Relaxed structures: Mg2InN

In Mg2InN, every Mg atom was replaced by Cu, Zn or Cd. Each began in the structure of Mg2InN, and the atoms and the lattice relaxed within its symmetry.

Mg2InN (R-3m), relaxed in OFR2 (VASP):
{"group": "R-3m", "cell": {"a": 3.207, "c": 22.367}, "sites": [["In", "3a", 0, 0, 0], ["Mg", "6c", 0, 0, 0.2124], ["N", "3b", 0, 0, 0.5]]}

Mg2InN (R-3m), relaxed in r2SCAN+SOC (our DFT code):
{"group": "R-3m", "cell": {"a": 3.219, "c": 22.645}, "sites": [["In", "3a", 0, 0, 0], ["Mg", "6c", 0, 0, 0.2119], ["N", "3b", 0, 0, 0.5]]}

Mg2InN (R-3m), relaxed in HSE03 (our DFT code):
{"group": "R-3m", "cell": {"a": 3.216, "c": 22.951}, "sites": [["In", "3a", 0, 0, 0], ["Mg", "6c", 0, 0, 0.2112], ["N", "3b", 0, 0, 0.5]]}

Cu2InN (R-3m), unstable to distortion according to a learned potential, relaxed in PBEsol (our DFT code):
{"group": "R-3m", "cell": {"a": 3.148, "c": 18.514}, "sites": [["Cu", "6c", 0, 0, 0.2177], ["In", "3a", 0, 0, 0], ["N", "3b", 0, 0, 0.5]]}

Cu2InN (R-3m), unstable to distortion according to a learned potential, relaxed in r2SCAN+SOC (our DFT code):
{"group": "R-3m", "cell": {"a": 3.154, "c": 18.796}, "sites": [["Cu", "6c", 0, 0, 0.2179], ["In", "3a", 0, 0, 0], ["N", "3b", 0, 0, 0.5]]}

Cu2InN (R-3m), unstable to distortion according to a learned potential, relaxed in HSE03 (our DFT code):
{"group": "R-3m", "cell": {"a": 3.195, "c": 18.9}, "sites": [["Cu", "6c", 0, 0, 0.2156], ["In", "3a", 0, 0, 0], ["N", "3b", 0, 0, 0.5]]}

Cu2InN (R-3m), unstable to distortion according to a learned potential, relaxed in HSE06 (our DFT code):
{"group": "R-3m", "cell": {"a": 3.191, "c": 18.889}, "sites": [["Cu", "6c", 0, 0, 0.2155], ["In", "3a", 0, 0, 0], ["N", "3b", 0, 0, 0.5]]}

Zn2InN (R-3m), relaxed in PBEsol (our DFT code):
{"group": "R-3m", "cell": {"a": 3.178, "c": 20.217}, "sites": [["In", "3a", 0, 0, 0], ["N", "3b", 0, 0, 0.5], ["Zn", "6c", 0, 0, 0.2176]]}

Zn2InN (R-3m), relaxed in r2SCAN+SOC (our DFT code):
{"group": "R-3m", "cell": {"a": 3.186, "c": 20.49}, "sites": [["In", "3a", 0, 0, 0], ["N", "3b", 0, 0, 0.5], ["Zn", "6c", 0, 0, 0.217]]}

Zn2InN (R-3m), relaxed in HSE03 (our DFT code):
{"group": "R-3m", "cell": {"a": 3.198, "c": 20.983}, "sites": [["In", "3a", 0, 0, 0], ["N", "3b", 0, 0, 0.5], ["Zn", "6c", 0, 0, 0.2156]]}

Zn2InN (R-3m), relaxed in HSE06 (our DFT code):
{"group": "R-3m", "cell": {"a": 3.193, "c": 20.997}, "sites": [["In", "3a", 0, 0, 0], ["N", "3b", 0, 0, 0.5], ["Zn", "6c", 0, 0, 0.2155]]}

Cd2InN (R-3m), relaxed in PBEsol (our DFT code):
{"group": "R-3m", "cell": {"a": 3.406, "c": 21.788}, "sites": [["Cd", "6c", 0, 0, 0.2233], ["In", "3a", 0, 0, 0], ["N", "3b", 0, 0, 0.5]]}

Cd2InN (R-3m), relaxed in OFR2 (VASP):
{"group": "R-3m", "cell": {"a": 3.433, "c": 21.749}, "sites": [["Cd", "6c", 0, 0, 0.2236], ["In", "3a", 0, 0, 0], ["N", "3b", 0, 0, 0.5]]}

Cd2InN (R-3m), relaxed in r2SCAN+SOC (our DFT code):
{"group": "R-3m", "cell": {"a": 3.43, "c": 22.081}, "sites": [["Cd", "6c", 0, 0, 0.2226], ["In", "3a", 0, 0, 0], ["N", "3b", 0, 0, 0.5]]}

Cd2InN (R-3m), relaxed in HSE03 (our DFT code):
{"group": "R-3m", "cell": {"a": 3.45, "c": 22.245}, "sites": [["Cd", "6c", 0, 0, 0.2214], ["In", "3a", 0, 0, 0], ["N", "3b", 0, 0, 0.5]]}

Cd2InN (R-3m), relaxed in HSE06 (our DFT code):
{"group": "R-3m", "cell": {"a": 3.444, "c": 22.248}, "sites": [["Cd", "6c", 0, 0, 0.2214], ["In", "3a", 0, 0, 0], ["N", "3b", 0, 0, 0.5]]}

Cd2InN (R-3m), held on the lattice of Mg2InN, relaxed in r2SCAN (our DFT code):
{"group": "R-3m", "cell": {"a": 3.219, "c": 22.659}, "sites": [["Cd", "6c", 0, 0, 0.2251], ["In", "3a", 0, 0, 0], ["N", "3b", 0, 0, 0.5]]}

Cd2InN (R-3m), held on the lattice of Mg2InN, relaxed in PBEsol (our DFT code):
{"group": "R-3m", "cell": {"a": 3.215, "c": 22.512}, "sites": [["Cd", "6c", 0, 0, 0.2255], ["In", "3a", 0, 0, 0], ["N", "3b", 0, 0, 0.5]]}

Cd2InN (R-3m), held on the lattice of Mg2InN, relaxed in r2SCAN+SOC (our DFT code):
{"group": "R-3m", "cell": {"a": 3.219, "c": 22.645}, "sites": [["Cd", "6c", 0, 0, 0.2251], ["In", "3a", 0, 0, 0], ["N", "3b", 0, 0, 0.5]]}

Cd2InN (R-3m), held on the lattice of Mg2InN, relaxed in HSE03 (our DFT code):
{"group": "R-3m", "cell": {"a": 3.216, "c": 22.954}, "sites": [["Cd", "6c", 0, 0, 0.2237], ["In", "3a", 0, 0, 0], ["N", "3b", 0, 0, 0.5]]}

Cd2InN (R-3m), held on the lattice of Mg2InN, relaxed in HSE06 (our DFT code):
{"group": "R-3m", "cell": {"a": 3.213, "c": 22.946}, "sites": [["Cd", "6c", 0, 0, 0.2235], ["In", "3a", 0, 0, 0], ["N", "3b", 0, 0, 0.5]]}
